Monoclinic In5AlAs4Sb2 from first principles

This crystal was built from In5GaP4Sb2 (Pm; itself made from InP by substitution) by replacing Ga by Al, then replacing P by As.

Method
We optimised the atoms and lattice with plane-wave r2SCAN in VASP, keeping the symmetry. We then ran the hybrid HSE06 (VASP) on the result. For comparison we relaxed it with PBEsol (VASP) and the machine-learned potential PET-OMAD-S.

Computing times, on virtual CPUs of a shared Intel Xeon server
Method | k-points | One run
r2SCAN (VASP) | 4×6×3 | 4.1 min on 4 CPUs
PBEsol (VASP) | 4×6×3 | 2.9 min on 2 CPUs
r2SCAN+rVV10 (VASP) | 4×6×3 | 8.2 min on 2 CPUs
MN15 (VASP) | 2×3×2 | 6.4 min on 16 CPUs
HSE06 (VASP) | 2×3×2 | 2.6 min on 16 CPUs
PET-OMAD-S | n/a | under 1 s on 1 CPU
One run is the wall time to compute the 12-atom cell from scratch, at fixed geometry with those k-points, plus any analysis of its bands, orbitals and charges, which differs between methods.

Spin-orbit coupling is left out of the properties listed below, though the crystal holds Sb.

Structure
Monoclinic, Pm (No. 6), with a = 7.594 Å, b = 4.382 Å, c = 10.718 Å, β = 90.0°
As 1b (0.499, 1/2, 0.7525), 1a (0.002, 0, 0.7596), 1a (0.666, 0, 0.0759), 1b (0.167, 1/2, 0.0891)
Al 1b (0.167, 1/2, 0.3191)
In 1a (0.002, 0, 0.0063), 1b (0.498, 1/2, 0), 1a (0.331, 0, 0.6730), 1b (0.836, 1/2, 0.6795), 1a (0.665, 0, 0.3213)
Sb 1b (0.847, 1/2, 0.4152), 1a (0.320, 0, 0.4085)

Al has 1 As at 2.46 and 3 Sb at 2.64 to 2.66 Å.

Properties
Method | Band gap (eV) | Formation energy (eV/atom) | Volume per atom (Å³) | Bulk modulus (GPa)
r2SCAN | 0.00 | −0.343 | 29.72 | n/a
HSE06 | 0.20 | n/a | n/a | n/a
PBEsol | 0.00 | −0.159 | 29.41 | n/a
PET-OMAD-S | n/a | −0.162 | 29.36 | 50

It has no band gap in r2SCAN.

Stability
At 0 K, PET-OMAD-S finds no imaginary vibration in a supercell of 24 atoms.